Ti5Ga2C3 (R-3m)

The starting structure is a calculated one, made by putting other elements into a structure from the Materials Project or the Crystallography Open Database and relaxing it with the learned potential PET-OMat.

Structure relaxed by PBEsol in the program VASP. Relaxed separately: the machine-learned potential MACE-MPA-0.

Computing times, on virtual CPUs of a shared Intel Xeon server
Method | k-points | One run
PBEsol (VASP) | 12×12×12 | not given
r2SCAN (VASP) | 12×12×12 | not given
mBEEF (VASP) | 12×12×12 | not given
MACE-MPA-0 | n/a | under 1 s on 1 CPU
PBEsol+DMFT (w2dynamics) | 12×12×12 | 19 min on 16 CPUs
One run is the wall time to compute the 10-atom cell from scratch, at fixed geometry with those k-points, plus any analysis of its bands, orbitals and charges, which differs between methods. DMFT's k-points and times are for primitive cells, which can have fewer atoms, and one run covers its bands and all the iterations of its loop.

The formation energy's elemental references include diamond-cubic C. The density of states is a broadened average over interpolated bands, and can be 20% or more from the value at the Fermi level itself.

The crystal is trigonal (R-3m). Its primitive cell in POSCAR format:
Ti5Ga2C3
1.0
3.0528 0 0
-1.5264 -2.6438 0
0 1.7625 -15.712
C Ti Ga
3 5 2
Direct
0.5 0 0.5
0.6395 0.279 0.9185
0.3605 0.721 0.0815
0 0 0
0.8092 0.6185 0.4277
0.1908 0.3815 0.5723
0.7164 0.4329 0.1493
0.2836 0.5671 0.8507
0.9036 0.8073 0.7109
0.0964 0.1927 0.2891

At 0 K, MACE-MPA-0 finds no imaginary vibration in a supercell of 40 atoms.

Method | Formation energy (eV/atom) | Volume per atom (Å³) | Bulk modulus (GPa) | Density of states at E_F (states/eV per atom)
PBEsol | −0.865 | 12.68 | n/a | 0.32
MACE-MPA-0 | −0.838 | 12.99 | 157 | n/a

It has no band gap in PBEsol, and the states at the Fermi level are mainly Ti d. Dynamical mean-field theory (PBEsol+DMFT in w2dynamics; U = 3.7 eV and J = 0.57 eV on Ti d) describes the paramagnet at 600 K. Such results depend on U and J. The paramagnet is a Fermi liquid. It has a mass enhancement of 1.1 and no large unscreened d moment.